Relaxed structures: Sn8Bi2AsP3

In Sn8Bi2AsP3, every Sn atom was replaced by Ge or In. Each began in the structure of Sn8Bi2AsP3, and the atoms and the lattice relaxed within its symmetry.

Sn8Bi2AsP3 (Pm), relaxed in r2SCAN (our DFT code):
{"group": "Pm", "cell": {"a": 7.14, "b": 4.12, "c": 12.712, "beta": 100.91}, "sites": [["As", "1b", 0.9333, 0.5, 0.3011], ["Bi", "1a", 0.0023, 0, 0.0007], ["Bi", "1b", 0.4992, 0.5, 0.9986], ["P", "1a", 0.4337, 0, 0.3021], ["P", "1a", 0.5681, 0, 0.7026], ["P", "1b", 0.0657, 0.5, 0.7014], ["Sn", "1a", 0.1477, 0, 0.4133], ["Sn", "1a", 0.2731, 0, 0.8341], ["Sn", "1a", 0.7179, 0, 0.1557], ["Sn", "1a", 0.8602, 0, 0.5914], ["Sn", "1b", 0.2271, 0.5, 0.1592], ["Sn", "1b", 0.3632, 0.5, 0.5929], ["Sn", "1b", 0.6306, 0.5, 0.4111], ["Sn", "1b", 0.7781, 0.5, 0.8359]]}

Sn8Bi2AsP3 (Pm), relaxed in r2SCAN+rVV10 (our DFT code):
{"group": "Pm", "cell": {"a": 7.092, "b": 4.098, "c": 12.633, "beta": 100.87}, "sites": [["As", "1b", 0.9332, 0.5, 0.3006], ["Bi", "1a", 0.0019, 0, 0.0006], ["Bi", "1b", 0.4989, 0.5, 0.9982], ["P", "1a", 0.4336, 0, 0.3013], ["P", "1a", 0.5686, 0, 0.7028], ["P", "1b", 0.0653, 0.5, 0.7012], ["Sn", "1a", 0.1477, 0, 0.4149], ["Sn", "1a", 0.2734, 0, 0.8337], ["Sn", "1a", 0.7172, 0, 0.1571], ["Sn", "1a", 0.8603, 0, 0.5896], ["Sn", "1b", 0.2271, 0.5, 0.1603], ["Sn", "1b", 0.3635, 0.5, 0.5918], ["Sn", "1b", 0.6306, 0.5, 0.4124], ["Sn", "1b", 0.7788, 0.5, 0.8356]]}

Sn8Bi2AsP3 (Pm), relaxed in LDA (CP2K):
{"group": "Pm", "cell": {"a": 6.993, "b": 4.059, "c": 12.464, "beta": 100.91}, "sites": [["As", "1b", 0.9334, 0.5, 0.3002], ["Bi", "1a", 0.0016, 0, 0.0005], ["Bi", "1b", 0.4987, 0.5, 0.9981], ["P", "1a", 0.434, 0, 0.3011], ["P", "1a", 0.5683, 0, 0.7028], ["P", "1b", 0.0655, 0.5, 0.7013], ["Sn", "1a", 0.1472, 0, 0.4158], ["Sn", "1a", 0.2739, 0, 0.8329], ["Sn", "1a", 0.7159, 0, 0.1584], ["Sn", "1a", 0.8608, 0, 0.5888], ["Sn", "1b", 0.2266, 0.5, 0.1614], ["Sn", "1b", 0.3641, 0.5, 0.5908], ["Sn", "1b", 0.6307, 0.5, 0.4134], ["Sn", "1b", 0.7792, 0.5, 0.8346]]}

Ge8Bi2AsP3 (Pm), relaxed in PBEsol (our DFT code):
{"group": "Pm", "cell": {"a": 6.466, "b": 3.738, "c": 11.858, "beta": 100.01}, "sites": [["As", "1b", 0.9376, 0.5, 0.307], ["Bi", "1a", 0.0015, 0, 0.0011], ["Bi", "1b", 0.4994, 0.5, 0.998], ["Ge", "1a", 0.1515, 0, 0.428], ["Ge", "1a", 0.2661, 0, 0.8152], ["Ge", "1a", 0.7153, 0, 0.1748], ["Ge", "1a", 0.8575, 0, 0.577], ["Ge", "1b", 0.2363, 0.5, 0.1784], ["Ge", "1b", 0.3636, 0.5, 0.58], ["Ge", "1b", 0.6306, 0.5, 0.4248], ["Ge", "1b", 0.7752, 0.5, 0.817], ["P", "1a", 0.4371, 0, 0.3069], ["P", "1a", 0.5662, 0, 0.6972], ["P", "1b", 0.0622, 0.5, 0.6946]]}

Ge8Bi2AsP3 (Pm), relaxed in r2SCAN+rVV10 (our DFT code):
{"group": "Pm", "cell": {"a": 6.542, "b": 3.784, "c": 11.771, "beta": 100.52}, "sites": [["As", "1b", 0.9375, 0.5, 0.3105], ["Bi", "1a", 0.0021, 0, 0.0051], ["Bi", "1b", 0.5007, 0.5, 0.0029], ["Ge", "1a", 0.1515, 0, 0.4246], ["Ge", "1a", 0.2686, 0, 0.8156], ["Ge", "1a", 0.7152, 0, 0.1679], ["Ge", "1a", 0.8594, 0, 0.5791], ["Ge", "1b", 0.2296, 0.5, 0.1704], ["Ge", "1b", 0.3635, 0.5, 0.5793], ["Ge", "1b", 0.6295, 0.5, 0.4218], ["Ge", "1b", 0.774, 0.5, 0.8155], ["P", "1a", 0.4376, 0, 0.3106], ["P", "1a", 0.5666, 0, 0.6989], ["P", "1b", 0.0643, 0.5, 0.6977]]}

Ge8Bi2AsP3 (Pm), relaxed in LDA (CP2K):
{"group": "Pm", "cell": {"a": 6.438, "b": 3.72, "c": 11.759, "beta": 100.16}, "sites": [["As", "1b", 0.9375, 0.5, 0.3078], ["Bi", "1a", 0.0016, 0, 0.0014], ["Bi", "1b", 0.5002, 0.5, 0.9992], ["Ge", "1a", 0.1512, 0, 0.4268], ["Ge", "1a", 0.2676, 0, 0.8158], ["Ge", "1a", 0.7164, 0, 0.1742], ["Ge", "1a", 0.8581, 0, 0.5775], ["Ge", "1b", 0.2334, 0.5, 0.1772], ["Ge", "1b", 0.3627, 0.5, 0.5798], ["Ge", "1b", 0.6306, 0.5, 0.4239], ["Ge", "1b", 0.7743, 0.5, 0.8169], ["P", "1a", 0.4371, 0, 0.3072], ["P", "1a", 0.5662, 0, 0.6971], ["P", "1b", 0.063, 0.5, 0.6952]]}

In8Bi2AsP3 (Pm), relaxed in PBEsol (our DFT code):
{"group": "Pm", "cell": {"a": 6.887, "b": 3.939, "c": 12.852, "beta": 100.09}, "sites": [["As", "1b", 0.9314, 0.5, 0.2916], ["Bi", "1a", 0.0004, 0, 0.9997], ["Bi", "1b", 0.4992, 0.5, 0.9983], ["In", "1a", 0.149, 0, 0.4176], ["In", "1a", 0.27, 0, 0.8227], ["In", "1a", 0.7181, 0, 0.1717], ["In", "1a", 0.8588, 0, 0.5864], ["In", "1b", 0.2327, 0.5, 0.1743], ["In", "1b", 0.3634, 0.5, 0.5893], ["In", "1b", 0.6322, 0.5, 0.4149], ["In", "1b", 0.7762, 0.5, 0.8241], ["P", "1a", 0.4314, 0, 0.2916], ["P", "1a", 0.5688, 0, 0.7105], ["P", "1b", 0.0684, 0.5, 0.7074]]}

In8Bi2AsP3 (Pm), relaxed in r2SCAN+rVV10 (our DFT code):
{"group": "Pm", "cell": {"a": 6.948, "b": 3.971, "c": 12.744, "beta": 100.23}, "sites": [["As", "1b", 0.9304, 0.5, 0.2905], ["Bi", "1a", 0.0001, 0, 0.9993], ["Bi", "1b", 0.4994, 0.5, 0.9987], ["In", "1a", 0.1475, 0, 0.4168], ["In", "1a", 0.2719, 0, 0.8254], ["In", "1a", 0.7176, 0, 0.1698], ["In", "1a", 0.86, 0, 0.5869], ["In", "1b", 0.2306, 0.5, 0.1718], ["In", "1b", 0.3634, 0.5, 0.5894], ["In", "1b", 0.6322, 0.5, 0.4144], ["In", "1b", 0.7771, 0.5, 0.8264], ["P", "1a", 0.4299, 0, 0.2905], ["P", "1a", 0.5699, 0, 0.7114], ["P", "1b", 0.07, 0.5, 0.7088]]}

In8Bi2AsP3 (Pm), relaxed in LDA (CP2K):
{"group": "Pm", "cell": {"a": 6.868, "b": 3.928, "c": 12.625, "beta": 100.18}, "sites": [["As", "1b", 0.9311, 0.5, 0.2919], ["Bi", "1a", 0.0007, 0, 0.9996], ["Bi", "1b", 0.4988, 0.5, 0.9983], ["In", "1a", 0.1487, 0, 0.4182], ["In", "1a", 0.2711, 0, 0.8244], ["In", "1a", 0.7181, 0, 0.17], ["In", "1a", 0.8591, 0, 0.5857], ["In", "1b", 0.2311, 0.5, 0.1725], ["In", "1b", 0.3635, 0.5, 0.5886], ["In", "1b", 0.632, 0.5, 0.4155], ["In", "1b", 0.7768, 0.5, 0.826], ["P", "1a", 0.431, 0, 0.2913], ["P", "1a", 0.5693, 0, 0.7105], ["P", "1b", 0.0687, 0.5, 0.7076]]}

Ge8Bi2AsP3 (Pm), held on the lattice of Sn8Bi2AsP3, relaxed in r2SCAN (our DFT code):
{"group": "Pm", "cell": {"a": 7.141, "b": 4.122, "c": 12.706, "beta": 100.93}, "sites": [["As", "1b", 0.0443, 0.5, 0.3042], ["Bi", "1a", 0.8878, 0, 0.0036], ["Bi", "1b", 0.4299, 0.5, 0.0414], ["Ge", "1a", 0.164, 0, 0.8493], ["Ge", "1a", 0.2386, 0, 0.3955], ["Ge", "1a", 0.6235, 0, 0.1623], ["Ge", "1a", 0.8965, 0, 0.6115], ["Ge", "1b", 0.0946, 0.5, 0.1155], ["Ge", "1b", 0.4597, 0.5, 0.558], ["Ge", "1b", 0.7128, 0.5, 0.4276], ["Ge", "1b", 0.7485, 0.5, 0.7874], ["P", "1a", 0.5506, 0, 0.3406], ["P", "1a", 0.596, 0, 0.673], ["P", "1b", 0.0531, 0.5, 0.73]]}

Ge8Bi2AsP3 (Pm), held on the lattice of Sn8Bi2AsP3, relaxed in PBEsol (our DFT code):
{"group": "Pm", "cell": {"a": 6.998, "b": 4.074, "c": 12.696, "beta": 100.78}, "sites": [["As", "1b", 0.0173, 0.5, 0.3065], ["Bi", "1a", 0.871, 0, 0.9897], ["Bi", "1b", 0.4356, 0.5, 0.0436], ["Ge", "1a", 0.1749, 0, 0.8479], ["Ge", "1a", 0.2141, 0, 0.405], ["Ge", "1a", 0.6404, 0, 0.1741], ["Ge", "1a", 0.9051, 0, 0.6064], ["Ge", "1b", 0.0826, 0.5, 0.1126], ["Ge", "1b", 0.4604, 0.5, 0.5638], ["Ge", "1b", 0.7117, 0.5, 0.4249], ["Ge", "1b", 0.7738, 0.5, 0.7858], ["P", "1a", 0.5324, 0, 0.3444], ["P", "1a", 0.6005, 0, 0.6743], ["P", "1b", 0.0801, 0.5, 0.7209]]}

Ge8Bi2AsP3 (Pm), held on the lattice of Sn8Bi2AsP3, relaxed in r2SCAN+rVV10 (our DFT code):
{"group": "Pm", "cell": {"a": 7.093, "b": 4.098, "c": 12.633, "beta": 100.88}, "sites": [["As", "1b", 0.0296, 0.5, 0.304], ["Bi", "1a", 0.8901, 0, 0.9982], ["Bi", "1b", 0.4368, 0.5, 0.043], ["Ge", "1a", 0.1759, 0, 0.8478], ["Ge", "1a", 0.2233, 0, 0.3983], ["Ge", "1a", 0.6332, 0, 0.167], ["Ge", "1a", 0.8983, 0, 0.6071], ["Ge", "1b", 0.096, 0.5, 0.1153], ["Ge", "1b", 0.4541, 0.5, 0.5626], ["Ge", "1b", 0.7032, 0.5, 0.4272], ["Ge", "1b", 0.7604, 0.5, 0.789], ["P", "1a", 0.5373, 0, 0.3409], ["P", "1a", 0.5992, 0, 0.6746], ["P", "1b", 0.0626, 0.5, 0.7252]]}

Ge8Bi2AsP3 (Pm), held on the lattice of Sn8Bi2AsP3, relaxed in LDA (CP2K):
{"group": "Pm", "cell": {"a": 6.993, "b": 4.059, "c": 12.462, "beta": 100.9}, "sites": [["As", "1b", 0.0103, 0.5, 0.3063], ["Bi", "1a", 0.8899, 0, 0.9909], ["Bi", "1b", 0.441, 0.5, 0.0461], ["Ge", "1a", 0.1876, 0, 0.8436], ["Ge", "1a", 0.2063, 0, 0.4028], ["Ge", "1a", 0.6426, 0, 0.1743], ["Ge", "1a", 0.903, 0, 0.6], ["Ge", "1b", 0.0927, 0.5, 0.1155], ["Ge", "1b", 0.4389, 0.5, 0.5713], ["Ge", "1b", 0.6918, 0.5, 0.4291], ["Ge", "1b", 0.781, 0.5, 0.7863], ["P", "1a", 0.5229, 0, 0.3432], ["P", "1a", 0.6076, 0, 0.6759], ["P", "1b", 0.0843, 0.5, 0.7147]]}
